Relaxed structures: Ga4TeSe3

A uniaxial stress strained Ga4TeSe3 along [11-20]. Positive strain is tensile. The atoms and the rest of the lattice relaxed, so that the only stress is the imposed one.

Ga4TeSe3 (P3m1), relaxed in r2SCAN+rVV10 (VASP):
{"group": "P3m1", "cell": {"a": 3.839, "c": 16.307}, "sites": [["Ga", "1a", 0, 0, 0.6712], ["Ga", "1a", 0, 0, 0.8205], ["Ga", "1c", "2/3", "1/3", 0.1834], ["Ga", "1c", "2/3", "1/3", 0.332], ["Se", "1a", 0, 0, 0.4011], ["Se", "1c", "2/3", "1/3", 0.6025], ["Se", "1c", "2/3", "1/3", 0.8895], ["Te", "1a", 0, 0, 0.0997]]}

Ga4TeSe3 (P3m1), relaxed in vdW-DF-cx (SIESTA):
{"group": "P3m1", "cell": {"a": 3.888, "c": 16.302}, "sites": [["Ga", "1a", 0, 0, 0.6702], ["Ga", "1a", 0, 0, 0.8213], ["Ga", "1c", "2/3", "1/3", 0.1824], ["Ga", "1c", "2/3", "1/3", 0.3329], ["Se", "1a", 0, 0, 0.4043], ["Se", "1c", "2/3", "1/3", 0.5993], ["Se", "1c", "2/3", "1/3", 0.8927], ["Te", "1a", 0, 0, 0.0969]]}

Ga4TeSe3 (P3m1), -2.4% uniaxial strain along [11-20], relaxed in PBE+D3(BJ) (GPAW):
{"group": "Cm", "cell": {"a": 6.717, "b": 3.765, "c": 16.192, "beta": 90.01}, "sites": [["Ga", "2a", 0.3334, 0, 0.1817], ["Ga", "2a", 0.3354, 0, 0.3325], ["Ga", "2a", 0.4987, 0.5, 0.6706], ["Ga", "2a", 0.4987, 0.5, 0.8221], ["Se", "2a", 0.0049, 0, 0.4046], ["Se", "2a", 0.3291, 0, 0.5989], ["Se", "2a", 0.3292, 0, 0.8943], ["Te", "2a", 0.0039, 0, 0.0952]]}

Ga4TeSe3 (P3m1), -2.4% uniaxial strain along [11-20], relaxed in vdW-DF-cx (SIESTA):
{"group": "Cm", "cell": {"a": 6.772, "b": 3.794, "c": 16.413, "beta": 90.05}, "sites": [["Ga", "2a", 0.335, 0, 0.1828], ["Ga", "2a", 0.3369, 0, 0.3322], ["Ga", "2a", 0.497, 0.5, 0.6709], ["Ga", "2a", 0.4973, 0.5, 0.8209], ["Se", "2a", 0.0062, 0, 0.404], ["Se", "2a", 0.3276, 0, 0.5996], ["Se", "2a", 0.3282, 0, 0.8928], ["Te", "2a", 0.0051, 0, 0.0969]]}

Ga4TeSe3 (P3m1), -1.2% uniaxial strain along [11-20], relaxed in PBE+D3(BJ) (GPAW):
{"group": "Cm", "cell": {"a": 6.699, "b": 3.811, "c": 16.155, "beta": 90.0}, "sites": [["Ga", "2a", 0.3334, 0, 0.1815], ["Ga", "2a", 0.3345, 0, 0.3328], ["Ga", "2a", 0.4993, 0.5, 0.6704], ["Ga", "2a", 0.4993, 0.5, 0.8223], ["Se", "2a", 0.0025, 0, 0.4045], ["Se", "2a", 0.3312, 0, 0.5991], ["Se", "2a", 0.3312, 0, 0.8941], ["Te", "2a", 0.002, 0, 0.0954]]}

Ga4TeSe3 (P3m1), -1.2% uniaxial strain along [11-20], relaxed in vdW-DF-cx (SIESTA):
{"group": "Cm", "cell": {"a": 6.756, "b": 3.841, "c": 16.36, "beta": 90.02}, "sites": [["Ga", "2a", 0.3365, 0, 0.1826], ["Ga", "2a", 0.3375, 0, 0.3325], ["Ga", "2a", 0.4962, 0.5, 0.6706], ["Ga", "2a", 0.4963, 0.5, 0.8211], ["Se", "2a", 0.0054, 0, 0.404], ["Se", "2a", 0.3282, 0, 0.5995], ["Se", "2a", 0.3283, 0, 0.8927], ["Te", "2a", 0.0049, 0, 0.097]]}

Ga4TeSe3 (P3m1), +1.2% uniaxial strain along [11-20], relaxed in PBE+D3(BJ) (GPAW):
{"group": "Cm", "cell": {"a": 6.662, "b": 3.904, "c": 16.073, "beta": 90.0}, "sites": [["Ga", "2a", 0.1668, 0.5, 0.1812], ["Ga", "2a", 0.1679, 0.5, 0.3333], ["Ga", "2a", 0.4992, 0.5, 0.6699], ["Ga", "2a", 0.4992, 0.5, 0.8226], ["Se", "2a", 0.0026, 0, 0.4043], ["Se", "2a", 0.1644, 0.5, 0.5993], ["Se", "2a", 0.1645, 0.5, 0.8938], ["Te", "2a", 0.0021, 0, 0.0957]]}

Ga4TeSe3 (P3m1), +1.2% uniaxial strain along [11-20], relaxed in vdW-DF-cx (SIESTA):
{"group": "Cm", "cell": {"a": 6.715, "b": 3.934, "c": 16.262, "beta": 90.01}, "sites": [["Ga", "2a", 0.1671, 0.5, 0.182], ["Ga", "2a", 0.1678, 0.5, 0.3331], ["Ga", "2a", 0.499, 0.5, 0.6701], ["Ga", "2a", 0.4992, 0.5, 0.8217], ["Se", "2a", 0.0027, 0, 0.4041], ["Se", "2a", 0.1642, 0.5, 0.5995], ["Se", "2a", 0.1644, 0.5, 0.8927], ["Te", "2a", 0.0023, 0, 0.0969]]}

Ga4TeSe3 (P3m1), +2.4% uniaxial strain along [11-20], relaxed in PBE+D3(BJ) (GPAW):
{"group": "Cm", "cell": {"a": 6.644, "b": 3.95, "c": 16.027, "beta": 90.01}, "sites": [["Ga", "2a", 0.167, 0.5, 0.181], ["Ga", "2a", 0.1693, 0.5, 0.3336], ["Ga", "2a", 0.4983, 0.5, 0.6696], ["Ga", "2a", 0.4983, 0.5, 0.8228], ["Se", "2a", 0.0053, 0, 0.4043], ["Se", "2a", 0.1621, 0.5, 0.5993], ["Se", "2a", 0.1622, 0.5, 0.8936], ["Te", "2a", 0.0042, 0, 0.0958]]}

Ga4TeSe3 (P3m1), +2.4% uniaxial strain along [11-20], relaxed in r2SCAN+rVV10 (VASP):
{"group": "Cm", "cell": {"a": 6.612, "b": 3.932, "c": 16.207, "beta": 90.03}, "sites": [["Ga", "2a", 0.1705, 0.5, 0.1842], ["Ga", "2a", 0.1727, 0.5, 0.3339], ["Ga", "2a", 0.4945, 0.5, 0.6694], ["Ga", "2a", 0.4951, 0.5, 0.8196], ["Se", "2a", 0.0085, 0, 0.4022], ["Se", "2a", 0.1586, 0.5, 0.6015], ["Se", "2a", 0.1593, 0.5, 0.8881], ["Te", "2a", 0.0075, 0, 0.1011]]}

Ga4TeSe3 (P3m1), +2.4% uniaxial strain along [11-20], relaxed in vdW-DF-cx (SIESTA):
{"group": "Cm", "cell": {"a": 6.698, "b": 3.981, "c": 16.217, "beta": 90.01}, "sites": [["Ga", "2a", 0.1667, 0.5, 0.8182], ["Ga", "2a", 0.1683, 0.5, 0.6667], ["Ga", "2a", 0.499, 0.5, 0.3302], ["Ga", "2a", 0.499, 0.5, 0.1781], ["Se", "2a", 0.0043, 0, 0.596], ["Se", "2a", 0.1628, 0.5, 0.4003], ["Se", "2a", 0.1628, 0.5, 0.1074], ["Te", "2a", 0.0038, 0, 0.9031]]}

Ga4TeSe3 (P3m1), +2.4% uniaxial strain along [11-20], other dimensions held, relaxed in PBE+D3(BJ) (GPAW):
{"group": "Cm", "cell": {"a": 6.681, "b": 3.95, "c": 16.115, "beta": 90.0}, "sites": [["Ga", "2a", 0.1667, 0.5, 0.1812], ["Ga", "2a", 0.1685, 0.5, 0.3332], ["Ga", "2a", 0.4988, 0.5, 0.6699], ["Ga", "2a", 0.4988, 0.5, 0.8226], ["Se", "2a", 0.004, 0, 0.4033], ["Se", "2a", 0.1633, 0.5, 0.6003], ["Se", "2a", 0.1633, 0.5, 0.8927], ["Te", "2a", 0.0032, 0, 0.0967]]}

Ga4TeSe3 (P3m1), +2.4% uniaxial strain along [11-20], other dimensions held, relaxed in vdW-DF-cx (SIESTA):
{"group": "Cm", "cell": {"a": 6.734, "b": 3.981, "c": 16.304, "beta": 90.0}, "sites": [["Ga", "2a", 0.1667, 0.5, 0.1825], ["Ga", "2a", 0.168, 0.5, 0.3334], ["Ga", "2a", 0.499, 0.5, 0.8212], ["Ga", "2a", 0.4993, 0.5, 0.6698], ["Se", "2a", 0.0036, 0, 0.4034], ["Se", "2a", 0.1633, 0.5, 0.8913], ["Se", "2a", 0.1636, 0.5, 0.6002], ["Te", "2a", 0.0031, 0, 0.0982]]}
